Relaxed structures: SrAl2O4

Biaxial strain was applied to SrAl2O4 in the (010) plane. Positive strain is tensile. The atoms and the rest of the lattice relaxed, so that the only stress is the imposed one.

SrAl2O4 (P21), relaxed in r2SCAN (VASP):
{"group": "P2_1", "cell": {"a": 5.168, "b": 8.814, "c": 8.452, "beta": 93.48}, "sites": [["Al", "2a", 0.1998, 0.8216, 0.32], ["Al", "2a", 0.2224, 0.8235, 0.7081], ["Al", "2a", 0.2711, 0.1535, 0.2], ["Al", "2a", 0.2885, 0.1607, 0.8098], ["O", "2a", 0.0622, 0.6975, 0.8284], ["O", "2a", 0.0981, 0.3262, 0.7934], ["O", "2a", 0.1022, 0.0081, 0.7323], ["O", "2a", 0.1187, 0.7739, 0.5132], ["O", "2a", 0.3433, 0.0013, 0.3277], ["O", "2a", 0.3534, 0.1056, 0.0081], ["O", "2a", 0.4083, 0.6758, 0.2686], ["O", "2a", 0.4371, 0.3202, 0.2639], ["Sr", "2a", 0.199, 0.4985, 0.0302], ["Sr", "2a", 0.2517, 0.4913, 0.4902]]}

SrAl2O4 (P21), relaxed in PBEsol (VASP):
{"group": "P2_1", "cell": {"a": 5.169, "b": 8.801, "c": 8.43, "beta": 93.58}, "sites": [["Al", "2a", 0.198, 0.8216, 0.3206], ["Al", "2a", 0.2214, 0.8235, 0.7093], ["Al", "2a", 0.2719, 0.1532, 0.2005], ["Al", "2a", 0.2896, 0.1611, 0.8099], ["O", "2a", 0.0623, 0.6976, 0.8322], ["O", "2a", 0.0984, 0.0088, 0.7325], ["O", "2a", 0.1007, 0.3285, 0.7946], ["O", "2a", 0.1134, 0.7719, 0.514], ["O", "2a", 0.3447, 0.0016, 0.3311], ["O", "2a", 0.3582, 0.1033, 0.0086], ["O", "2a", 0.4062, 0.6742, 0.2695], ["O", "2a", 0.4363, 0.3221, 0.2643], ["Sr", "2a", 0.1987, 0.499, 0.031], ["Sr", "2a", 0.2519, 0.4914, 0.4885]]}

SrAl2O4 (P21), relaxed in TPSS (VASP):
{"group": "P2_1", "cell": {"a": 5.19, "b": 8.867, "c": 8.508, "beta": 93.48}, "sites": [["Al", "2a", 0.2017, 0.822, 0.3191], ["Al", "2a", 0.2215, 0.8232, 0.7075], ["Al", "2a", 0.2722, 0.1533, 0.2003], ["Al", "2a", 0.2866, 0.1604, 0.8105], ["O", "2a", 0.0624, 0.6954, 0.8265], ["O", "2a", 0.0944, 0.3253, 0.7967], ["O", "2a", 0.0999, 0.0074, 0.7334], ["O", "2a", 0.1181, 0.775, 0.512], ["O", "2a", 0.348, 0.001, 0.3273], ["O", "2a", 0.3542, 0.1056, 0.0084], ["O", "2a", 0.4105, 0.6754, 0.2691], ["O", "2a", 0.4372, 0.3208, 0.2641], ["Sr", "2a", 0.1997, 0.4999, 0.0293], ["Sr", "2a", 0.2525, 0.4928, 0.4874]]}

SrAl2O4 (P21), -0.5% biaxial strain in the (010) plane, relaxed in r2SCAN (VASP):
{"group": "P2_1", "cell": {"a": 5.142, "b": 8.848, "c": 8.41, "beta": 93.47}, "sites": [["Al", "2a", 0.1992, 0.8217, 0.3198], ["Al", "2a", 0.2236, 0.824, 0.7082], ["Al", "2a", 0.2693, 0.1536, 0.2009], ["Al", "2a", 0.2888, 0.1605, 0.81], ["O", "2a", 0.0653, 0.6974, 0.829], ["O", "2a", 0.1001, 0.3261, 0.7939], ["O", "2a", 0.1035, 0.008, 0.7319], ["O", "2a", 0.1165, 0.7738, 0.5133], ["O", "2a", 0.3404, 0.0015, 0.329], ["O", "2a", 0.3527, 0.1044, 0.0088], ["O", "2a", 0.4067, 0.6759, 0.2682], ["O", "2a", 0.4344, 0.3203, 0.2648], ["Sr", "2a", 0.199, 0.4979, 0.0304], ["Sr", "2a", 0.2495, 0.4927, 0.4915]]}

SrAl2O4 (P21), -0.5% biaxial strain in the (010) plane, relaxed in PBEsol (VASP):
{"group": "P2_1", "cell": {"a": 5.143, "b": 8.837, "c": 8.388, "beta": 93.58}, "sites": [["Al", "2a", 0.1974, 0.8217, 0.3204], ["Al", "2a", 0.2226, 0.824, 0.7094], ["Al", "2a", 0.27, 0.1533, 0.2015], ["Al", "2a", 0.2899, 0.1609, 0.8102], ["O", "2a", 0.0654, 0.6975, 0.8328], ["O", "2a", 0.0997, 0.0087, 0.7322], ["O", "2a", 0.1027, 0.3285, 0.795], ["O", "2a", 0.1111, 0.7718, 0.5141], ["O", "2a", 0.3417, 0.0018, 0.3324], ["O", "2a", 0.3573, 0.102, 0.0094], ["O", "2a", 0.4046, 0.6743, 0.2692], ["O", "2a", 0.4336, 0.3221, 0.2652], ["Sr", "2a", 0.1985, 0.4984, 0.0312], ["Sr", "2a", 0.2497, 0.4927, 0.49]]}

SrAl2O4 (P21), -1% biaxial strain in the (010) plane, relaxed in r2SCAN (VASP):
{"group": "P2_1", "cell": {"a": 5.116, "b": 8.884, "c": 8.368, "beta": 93.47}, "sites": [["Al", "2a", 0.1985, 0.8219, 0.3197], ["Al", "2a", 0.225, 0.8244, 0.7082], ["Al", "2a", 0.2672, 0.1537, 0.2019], ["Al", "2a", 0.2892, 0.1603, 0.8103], ["O", "2a", 0.0687, 0.6973, 0.8297], ["O", "2a", 0.1021, 0.3261, 0.7944], ["O", "2a", 0.105, 0.0078, 0.7316], ["O", "2a", 0.1143, 0.7737, 0.5134], ["O", "2a", 0.3372, 0.0017, 0.3304], ["O", "2a", 0.3518, 0.1032, 0.0096], ["O", "2a", 0.405, 0.676, 0.2678], ["O", "2a", 0.4314, 0.3203, 0.2657], ["Sr", "2a", 0.1989, 0.4973, 0.0306], ["Sr", "2a", 0.2473, 0.494, 0.493]]}

SrAl2O4 (P21), -1% biaxial strain in the (010) plane, relaxed in PBEsol (VASP):
{"group": "P2_1", "cell": {"a": 5.118, "b": 8.873, "c": 8.346, "beta": 93.58}, "sites": [["Al", "2a", 0.1968, 0.8218, 0.3202], ["Al", "2a", 0.2238, 0.8244, 0.7094], ["Al", "2a", 0.268, 0.1535, 0.2025], ["Al", "2a", 0.2901, 0.1607, 0.8104], ["O", "2a", 0.0686, 0.6974, 0.8334], ["O", "2a", 0.1009, 0.0085, 0.7318], ["O", "2a", 0.1046, 0.3284, 0.7955], ["O", "2a", 0.1088, 0.7717, 0.5142], ["O", "2a", 0.3386, 0.002, 0.3338], ["O", "2a", 0.3563, 0.1009, 0.0102], ["O", "2a", 0.4031, 0.6744, 0.2689], ["O", "2a", 0.4309, 0.3222, 0.2661], ["Sr", "2a", 0.1984, 0.4978, 0.0313], ["Sr", "2a", 0.2475, 0.4941, 0.4915]]}

SrAl2O4 (P21), -1.5% biaxial strain in the (010) plane, relaxed in r2SCAN (VASP):
{"group": "P2_1", "cell": {"a": 5.09, "b": 8.921, "c": 8.326, "beta": 93.47}, "sites": [["Al", "2a", 0.1979, 0.822, 0.3194], ["Al", "2a", 0.2264, 0.8248, 0.7083], ["Al", "2a", 0.2652, 0.1538, 0.203], ["Al", "2a", 0.2895, 0.1602, 0.8106], ["O", "2a", 0.072, 0.6971, 0.8302], ["O", "2a", 0.1041, 0.326, 0.795], ["O", "2a", 0.1065, 0.0076, 0.7312], ["O", "2a", 0.1121, 0.7736, 0.5135], ["O", "2a", 0.3341, 0.0019, 0.3317], ["O", "2a", 0.3509, 0.1021, 0.0105], ["O", "2a", 0.4033, 0.6761, 0.2673], ["O", "2a", 0.4286, 0.3203, 0.2667], ["Sr", "2a", 0.1988, 0.4967, 0.0308], ["Sr", "2a", 0.2449, 0.4955, 0.4945]]}

SrAl2O4 (P21), -1.5% biaxial strain in the (010) plane, relaxed in PBEsol (VASP):
{"group": "P2_1", "cell": {"a": 5.092, "b": 8.911, "c": 8.304, "beta": 93.58}, "sites": [["Al", "2a", 0.1963, 0.822, 0.32], ["Al", "2a", 0.2251, 0.8249, 0.7094], ["Al", "2a", 0.266, 0.1536, 0.2036], ["Al", "2a", 0.2903, 0.1605, 0.8107], ["O", "2a", 0.072, 0.6972, 0.8338], ["O", "2a", 0.1023, 0.0083, 0.7315], ["O", "2a", 0.1064, 0.7716, 0.5143], ["O", "2a", 0.1065, 0.3282, 0.7962], ["O", "2a", 0.3353, 0.0022, 0.3351], ["O", "2a", 0.3551, 0.0997, 0.011], ["O", "2a", 0.4016, 0.6745, 0.2684], ["O", "2a", 0.4281, 0.3221, 0.2671], ["Sr", "2a", 0.1984, 0.4973, 0.0315], ["Sr", "2a", 0.2451, 0.4955, 0.493]]}

SrAl2O4 (P21), -1.5% biaxial strain in the (010) plane, relaxed in TPSS (VASP):
{"group": "P2_1", "cell": {"a": 5.112, "b": 8.971, "c": 8.38, "beta": 93.49}, "sites": [["Al", "2a", 0.1992, 0.8224, 0.3187], ["Al", "2a", 0.2252, 0.8245, 0.7078], ["Al", "2a", 0.2665, 0.1536, 0.2032], ["Al", "2a", 0.288, 0.16, 0.8111], ["O", "2a", 0.072, 0.6954, 0.8287], ["O", "2a", 0.1012, 0.3255, 0.7977], ["O", "2a", 0.1042, 0.0072, 0.7322], ["O", "2a", 0.1109, 0.7744, 0.5125], ["O", "2a", 0.3382, 0.0017, 0.3314], ["O", "2a", 0.3518, 0.1019, 0.0106], ["O", "2a", 0.405, 0.6757, 0.2679], ["O", "2a", 0.4289, 0.3208, 0.2667], ["Sr", "2a", 0.1993, 0.4979, 0.03], ["Sr", "2a", 0.2455, 0.4966, 0.4922]]}

SrAl2O4 (P21), -1.5% biaxial strain in the (010) plane, other dimensions held, relaxed in r2SCAN (VASP):
{"group": "P2_1", "cell": {"a": 5.09, "b": 8.814, "c": 8.326, "beta": 93.47}, "sites": [["Al", "2a", 0.1947, 0.8212, 0.3208], ["Al", "2a", 0.2256, 0.8249, 0.709], ["Al", "2a", 0.2656, 0.1535, 0.2018], ["Al", "2a", 0.292, 0.1608, 0.81], ["O", "2a", 0.0697, 0.7, 0.8344], ["O", "2a", 0.105, 0.0094, 0.7294], ["O", "2a", 0.1081, 0.3288, 0.7922], ["O", "2a", 0.1113, 0.771, 0.515], ["O", "2a", 0.3325, 0.0023, 0.333], ["O", "2a", 0.3523, 0.1012, 0.0097], ["O", "2a", 0.4008, 0.6752, 0.2672], ["O", "2a", 0.43, 0.321, 0.2662], ["Sr", "2a", 0.1965, 0.4959, 0.0324], ["Sr", "2a", 0.2476, 0.4924, 0.4949]]}

SrAl2O4 (P21), -1.5% biaxial strain in the (010) plane, other dimensions held, relaxed in PBEsol (VASP):
{"group": "P2_1", "cell": {"a": 5.092, "b": 8.801, "c": 8.304, "beta": 93.58}, "sites": [["Al", "2a", 0.1928, 0.821, 0.3216], ["Al", "2a", 0.224, 0.825, 0.7103], ["Al", "2a", 0.2666, 0.1533, 0.2024], ["Al", "2a", 0.293, 0.1612, 0.8101], ["O", "2a", 0.0691, 0.7005, 0.8385], ["O", "2a", 0.1007, 0.0103, 0.7296], ["O", "2a", 0.1052, 0.769, 0.5161], ["O", "2a", 0.1109, 0.3312, 0.793], ["O", "2a", 0.3335, 0.0025, 0.3364], ["O", "2a", 0.357, 0.0988, 0.0101], ["O", "2a", 0.3992, 0.6735, 0.2688], ["O", "2a", 0.4299, 0.3228, 0.2666], ["Sr", "2a", 0.196, 0.4963, 0.0332], ["Sr", "2a", 0.2479, 0.4923, 0.4938]]}
